Relaxed structures: Cs2AgInCl6

One point defect at a time was put into Cs2AgInCl6: Cl vacancy; Cs vacancy; In interstitial. The perfect cell has 30 atoms. Its lattice was held, and the atoms relaxed.

A neutral In interstitial in Cs2AgInCl6 (Fm-3m), 30-atom cell, relaxed in PBEsol (VASP):
31
Lattice="-5.1904 -5.1904 0 -5.1904 5.1904 0 0 5.1904 -15.5711" pbc="T T T"
Ag -5.152 5.108 -15.494
Cs -7.75 2.349 -13.677
Cs -2.619 2.616 -13.379
Cl -5.129 -0.215 -13.066
Cl -5.257 5.558 -12.8
Ag -8.748 4.275 -11.228
Cl -6.496 3.141 -10.631
Cl -3.077 4.433 -10.365
Cl -2.529 1.166 -10.291
In -5.362 5.421 -10.318
In -5.789 0.439 -10.2
Cl -4.759 7.781 -9.791
Cl -5.363 5.02 -7.833
Cl -5.143 0.12 -7.554
Cs -7.749 2.616 -7.269
Cs -2.58 2.655 -7.316
Ag -5.172 5.197 -5.254
Cl -5.177 -2.551 -5.135
Cl -7.727 0.013 -5.095
Cl -2.614 0.006 -5.053
In -5.165 0.008 -5.015
Cl -5.154 2.562 -5.012
Cl -5.128 5.206 -2.71
Cl -5.194 -0.083 -2.554
Cs -7.771 2.54 -2.589
Cs -2.549 2.563 -2.593
Cl -2.572 -0.14 -0.155
Cl -5.194 2.498 -0.157
In -5.127 5.091 -0.191
Cl -5.125 -2.662 -0.054
Cl -7.73 -0.068 -0.025
